Computed properties of Hf3VSe8 (C2/m)

The starting structure is that of HfSe2 (P-3m1), with 1/4 of the Hf replaced by V in one ordered arrangement.

Structure relaxed by PBE+D3(BJ) in the program GPAW. Relaxed separately: r2SCAN+rVV10 (VASP).

Computing times, on virtual CPUs of a shared server
Method | k-points | One run
PBE+D3(BJ) (GPAW) | 6×6×6 | 5.9 min on 8 CPUs
r2SCAN+rVV10 (VASP) | 6×6×6 | not given
One run is the wall time to compute the 12-atom cell from scratch, at fixed geometry with those k-points, plus any analysis of its bands, orbitals and charges, which differs between methods.

The properties listed below are for a state without spin. A further run found that under PBEsol, which tends to favour moments less than PBE does, a magnetic state lies lower, so the missing moment very likely comes from the set-up. The density of states is a broadened average over interpolated bands, and can be 20% or more from the value at the Fermi level itself.

Property | Method and value
Formation energy (eV/atom) | PBE+D3(BJ) gives −1.118, r2SCAN+rVV10 gives −1.307
Volume per atom (Å³) | PBE+D3(BJ) gives 22.71, r2SCAN+rVV10 gives 23.90
Density of states within 0.4 eV of E_F (states/eV per atom) | PBE+D3(BJ) gives 0.45, r2SCAN+rVV10 gives 0.42

It has no band gap in PBE+D3(BJ), and the states at the Fermi level are mainly V d.

Monoclinic, C2/m (No. 12), with a = 12.055 Å, b = 7.226 Å, c = 8.682 Å, β = 133.9°
V 2c (0, 0, 1/2)
Se 4i (0.7093, 0, 0.181), 8j (0.0509, 0.239, 0.340), 4i (0.1982, 0, 0.167)
Hf 4e (1/4, 1/4, 0), 2d (0, 1/2, 1/2)